Relaxed structures: NiAl2

Shear strain was applied to NiAl2 between [001] and [100]. The strain is the decrease of the right angle between them, in hundredths of a radian. Indices refer to the conventional cell of the ordered crystal (Immm). On the tetragonal axes of the simpler crystal in which Al and Ni aren't told apart, [001] is of the type <001> and [100] is of the type <100>. Only the atoms relaxed in the strained cells.

NiAl2 (I4/mmm), relaxed in PBEsol (VASP):
{"group": "I4/mmm", "cell": {"a": 3.145, "c": 7.972}, "sites": [["Al", "4e", 0, 0, 0.1577], ["Ni", "2b", 0, 0, 0.5]]}

NiAl2 (I4/mmm), +2.25% shear strain between [001] and [100], relaxed in PBEsol (VASP):
{"group": "C2/m", "cell": {"a": 8.504, "b": 3.147, "c": 3.144, "beta": 110.4}, "sites": [["Al", "4i", 0.1577, 0, 0.1609], ["Ni", "2d", 0, 0.5, 0.5]]}

NiAl2 (I4/mmm), +2.25% shear strain between [001] and [100], relaxed in PBE (GPAW):
{"group": "C2/m", "cell": {"a": 8.542, "b": 3.187, "c": 3.187, "beta": 110.62}, "sites": [["Al", "4i", 0.1585, 0, 0.1618], ["Ni", "2d", 0, 0.5, 0.5]]}

NiAl2 (I4/mmm), +2.25% shear strain between [001] and [100], relaxed in PW91 (SIESTA):
{"group": "C2/m", "cell": {"a": 8.52, "b": 3.167, "c": 3.197, "beta": 110.74}, "sites": [["Al", "4i", 0.1585, 0, 0.1619], ["Ni", "2d", 0, 0.5, 0.5]]}

NiAl2 (I4/mmm), +4.5% shear strain between [001] and [100], relaxed in PBEsol (VASP):
{"group": "C2/m", "cell": {"a": 8.439, "b": 3.147, "c": 3.144, "beta": 109.27}, "sites": [["Al", "4i", 0.1577, 0, 0.1641], ["Ni", "2d", 0, 0.5, 0.5]]}

NiAl2 (I4/mmm), +4.5% shear strain between [001] and [100], relaxed in PBE (GPAW):
{"group": "C2/m", "cell": {"a": 8.476, "b": 3.187, "c": 3.188, "beta": 109.49}, "sites": [["Al", "4i", 0.1585, 0, 0.165], ["Ni", "2d", 0, 0.5, 0.5]]}

NiAl2 (I4/mmm), +4.5% shear strain between [001] and [100], relaxed in PW91 (SIESTA):
{"group": "C2/m", "cell": {"a": 8.454, "b": 3.167, "c": 3.197, "beta": 109.62}, "sites": [["Al", "4i", 0.1586, 0, 0.1647], ["Ni", "2d", 0, 0.5, 0.5]]}

NiAl2 (I4/mmm), +6.75% shear strain between [001] and [100], relaxed in PBEsol (VASP):
{"group": "C2/m", "cell": {"a": 8.375, "b": 3.147, "c": 3.145, "beta": 108.14}, "sites": [["Al", "4i", 0.1578, 0, 0.1673], ["Ni", "2d", 0, 0.5, 0.5]]}

NiAl2 (I4/mmm), +6.75% shear strain between [001] and [100], relaxed in PBE (GPAW):
{"group": "C2/m", "cell": {"a": 8.411, "b": 3.187, "c": 3.189, "beta": 108.36}, "sites": [["Al", "4i", 0.1586, 0, 0.1683], ["Ni", "2d", 0, 0.5, 0.5]]}

NiAl2 (I4/mmm), +6.75% shear strain between [001] and [100], relaxed in r2SCAN (VASP):
{"group": "C2/m", "cell": {"a": 8.463, "b": 3.113, "c": 3.114, "beta": 107.67}, "sites": [["Al", "4i", 0.1569, 0, 0.1649], ["Ni", "2d", 0, 0.5, 0.5]]}

NiAl2 (I4/mmm), +6.75% shear strain between [001] and [100], relaxed in PW91 (SIESTA):
{"group": "C2/m", "cell": {"a": 8.388, "b": 3.167, "c": 3.198, "beta": 108.49}, "sites": [["Al", "4i", 0.1586, 0, 0.1681], ["Ni", "2d", 0, 0.5, 0.5]]}
